Relaxed structures: NiAgZn4

Films of NiAgZn4 with (100) faces were cut to different thicknesses. Each has the bulk's composition, and bare surfaces. Indices refer to the conventional cell of the ordered crystal (C2/m). On the tetragonal axes of the simpler crystal in which Ni and Ag aren't told apart, (100) is of the type {001}. The in-plane lattice was held at the bulk's, and all atoms relaxed.

NiAgZn4 (C2/m), relaxed in PBEsol:
{"group": "C2/m", "cell": {"a": 9.22, "b": 2.903, "c": 6.46, "beta": 110.54}, "sites": [["Ag", "2c", 0, 0, 0.5], ["Ni", "2a", 0, 0, 0], ["Zn", "4i", 0.1556, 0.5, 0.853], ["Zn", "4i", 0.1697, 0.5, 0.3084]]}

NiAgZn4 (C2/m), relaxed in r2SCAN+rVV10:
{"group": "C2/m", "cell": {"a": 9.256, "b": 2.893, "c": 6.454, "beta": 110.48}, "sites": [["Ag", "2c", 0, 0, 0.5], ["Ni", "2a", 0, 0, 0], ["Zn", "4i", 0.1555, 0.5, 0.8538], ["Zn", "4i", 0.1702, 0.5, 0.3081]]}

The (100) surface of NiAgZn4 (C2/m), 4.3 Å film, relaxed in r2SCAN:
6
Lattice="2.9044 0 0 0 6.4924 0 0 0 15.905" pbc="T T F"
Zn 0 3.477 6.592
Zn 0 6.273 6.592
Ag 1.452 1.628 7.952
Ni 1.452 4.875 7.952
Zn 0 3.477 9.313
Zn 0 6.273 9.313

The (100) surface of NiAgZn4 (C2/m), 4.3 Å film, relaxed in PBEsol:
6
Lattice="2.8613 0 0 0 6.601 0 0 0 15.905" pbc="T T F"
Zn 0 3.52 6.612
Zn 0 6.392 6.612
Ag 1.431 1.656 7.952
Ni 1.431 4.956 7.952
Zn 0 3.52 9.293
Zn 0 6.392 9.293

The (100) surface of NiAgZn4 (C2/m), 4.3 Å film, relaxed in r2SCAN+rVV10:
6
Lattice="2.8939 0 0 0 6.4537 0 0 0 15.905" pbc="T T F"
Zn 0 3.454 6.585
Zn 0 6.237 6.585
Ag 1.447 1.619 7.952
Ni 1.447 4.846 7.952
Zn 0 3.454 9.32
Zn 0 6.237 9.32

The (100) surface of NiAgZn4 (C2/m), 8.6 Å film, relaxed in r2SCAN:
12
Lattice="2.9044 0 0 0 6.4924 0 0 0 20.1965" pbc="T T F"
Zn 0 3.597 6.676
Zn 0 6.182 6.675
Ag 1.452 1.647 7.635
Ni 1.452 4.884 8.143
Zn 0 0.018 9.372
Zn 0 3.256 9.388
Zn 1.452 1.621 10.825
Zn 1.452 4.876 10.809
Ni 0 3.247 12.054
Ag 0 6.485 12.561
Zn 1.452 1.95 13.521
Zn 1.452 4.535 13.521

The (100) surface of NiAgZn4 (C2/m), 8.6 Å film, relaxed in PBEsol:
12
Lattice="2.8613 0 0 0 6.601 0 0 0 20.1965" pbc="T T F"
Zn 0 3.683 6.706
Zn 0 6.277 6.719
Ag 1.431 1.69 7.614
Ni 1.431 4.961 8.2
Zn 0 0.053 9.361
Zn 0 3.282 9.404
Zn 1.431 1.614 10.836
Zn 1.431 4.986 10.792
Ni 0 3.307 11.997
Ag 0 6.577 12.583
Zn 1.431 1.99 13.478
Zn 1.431 4.585 13.49

The (100) surface of NiAgZn4 (C2/m), 8.6 Å film, relaxed in r2SCAN+rVV10:
12
Lattice="2.8939 0 0 0 6.4537 0 0 0 20.1965" pbc="T T F"
Zn 0 3.571 6.673
Zn 0 6.149 6.675
Ag 1.447 1.637 7.659
Ni 1.447 4.854 8.143
Zn 0 0.016 9.374
Zn 0 3.237 9.39
Zn 1.447 1.613 10.822
Zn 1.447 4.846 10.807
Ni 0 3.229 12.053
Ag 0 6.446 12.537
Zn 1.447 1.934 13.522
Zn 1.447 4.513 13.523

The (100) surface of NiAgZn4 (C2/m), 12.9 Å film, relaxed in r2SCAN:
18
Lattice="2.9044 0 0 0 6.4924 0 0 0 24.4881" pbc="T T F"
Zn 0 3.602 6.664
Zn 0 6.17 6.663
Ag 1.452 1.62 7.599
Ni 1.452 4.911 8.14
Zn 0 3.235 9.292
Zn 0 0.033 9.42
Zn 1.452 4.714 10.801
Zn 1.452 1.799 10.854
Ag 0 0.011 12.244
Ni 0 3.257 12.244
Zn 1.452 4.715 13.634
Zn 1.452 1.8 13.688
Zn 0 6.481 15.068
Zn 0 3.279 15.196
Ni 1.452 1.603 16.348
Ag 1.452 4.894 16.889
Zn 0 0.344 17.825
Zn 0 2.912 17.824

The (100) surface of NiAgZn4 (C2/m), 12.9 Å film, relaxed in PBEsol:
18
Lattice="2.8613 0 0 0 6.601 0 0 0 24.4881" pbc="T T F"
Zn 0 3.68 6.73
Zn 0 6.266 6.734
Ag 1.431 1.654 7.614
Ni 1.431 4.995 8.223
Zn 0 3.261 9.327
Zn 0 0.066 9.444
Zn 1.431 4.8 10.808
Zn 1.431 1.819 10.885
Ag 0 0.011 12.244
Ni 0 3.311 12.244
Zn 1.431 4.804 13.603
Zn 1.431 1.823 13.68
Zn 0 6.557 15.044
Zn 0 3.361 15.161
Ni 1.431 1.628 16.265
Ag 1.431 4.969 16.874
Zn 0 0.357 17.754
Zn 0 2.942 17.758

The (100) surface of NiAgZn4 (C2/m), 12.9 Å film, relaxed in r2SCAN+rVV10:
18
Lattice="2.8939 0 0 0 6.4537 0 0 0 24.4881" pbc="T T F"
Zn 0 3.57 6.679
Zn 0 6.134 6.672
Ag 1.447 1.604 7.639
Ni 1.447 4.882 8.149
Zn 0 3.219 9.308
Zn 0 0.029 9.433
Zn 1.447 4.69 10.808
Zn 1.447 1.785 10.855
Ag 0 0.011 12.244
Ni 0 3.238 12.244
Zn 1.447 4.69 13.633
Zn 1.447 1.786 13.68
Zn 0 6.446 15.055
Zn 0 3.256 15.18
Ni 1.447 1.594 16.339
Ag 1.447 4.871 16.849
Zn 0 0.341 17.816
Zn 0 2.905 17.809

The (100) surface of NiAgZn4 (C2/m), 17.2 Å film, relaxed in r2SCAN:
24
Lattice="2.9044 0 0 0 6.4924 0 0 0 28.7796" pbc="T T F"
Zn 0 3.621 6.616
Zn 0 6.172 6.611
Ag 1.452 1.633 7.519
Ni 1.452 4.921 8.1
Zn 0 3.212 9.253
Zn 0 0.087 9.367
Zn 1.452 4.765 10.69
Zn 1.452 1.785 10.853
Ni 0 3.379 12.147
Ag 0 6.399 12.261
Zn 1.452 1.867 13.501
Zn 1.452 4.65 13.751
Zn 0 0.246 15.029
Zn 0 3.029 15.278
Ag 1.452 4.99 16.519
Ni 1.452 1.517 16.632
Zn 0 3.111 17.927
Zn 0 0.131 18.09
Zn 1.452 4.81 19.413
Zn 1.452 1.685 19.526
Ni 0 6.467 20.679
Ag 0 3.263 21.261
Zn 1.452 1.275 22.163
Zn 1.452 5.217 22.169

The (100) surface of NiAgZn4 (C2/m), 17.2 Å film, relaxed in PBEsol:
24
Lattice="2.8613 0 0 0 6.601 0 0 0 28.7796" pbc="T T F"
Zn 0 3.706 6.714
Zn 0 6.279 6.709
Ag 1.431 1.678 7.571
Ni 1.431 5.012 8.202
Zn 0 3.254 9.328
Zn 0 0.118 9.416
Zn 1.431 4.872 10.727
Zn 1.431 1.79 10.903
Ni 0 3.443 12.147
Ag 0 6.497 12.305
Zn 1.431 1.899 13.501
Zn 1.431 4.71 13.749
Zn 0 0.269 15.031
Zn 0 3.079 15.278
Ag 1.431 5.082 16.474
Ni 1.431 1.535 16.632
Zn 0 3.188 17.876
Zn 0 0.106 18.052
Zn 1.431 4.86 19.363
Zn 1.431 1.724 19.452
Ni 0 6.567 20.577
Ag 0 3.3 21.208
Zn 1.431 1.272 22.066
Zn 1.431 5.3 22.07

The (100) surface of NiAgZn4 (C2/m), 17.2 Å film, relaxed in r2SCAN+rVV10:
24
Lattice="2.8939 0 0 0 6.4537 0 0 0 28.7796" pbc="T T F"
Zn 0 3.589 6.642
Zn 0 6.136 6.63
Ag 1.447 1.617 7.572
Ni 1.447 4.891 8.122
Zn 0 3.196 9.28
Zn 0 0.08 9.393
Zn 1.447 4.737 10.711
Zn 1.447 1.773 10.868
Ni 0 3.355 12.163
Ag 0 6.365 12.268
Zn 1.447 1.85 13.513
Zn 1.447 4.631 13.754
Zn 0 0.236 15.025
Zn 0 3.017 15.267
Ag 1.447 4.956 16.512
Ni 1.447 1.512 16.617
Zn 0 3.094 17.912
Zn 0 0.13 18.069
Zn 1.447 4.787 19.387
Zn 1.447 1.671 19.499
Ni 0 6.429 20.658
Ag 0 3.25 21.208
Zn 1.447 1.278 22.138
Zn 1.447 5.185 22.15
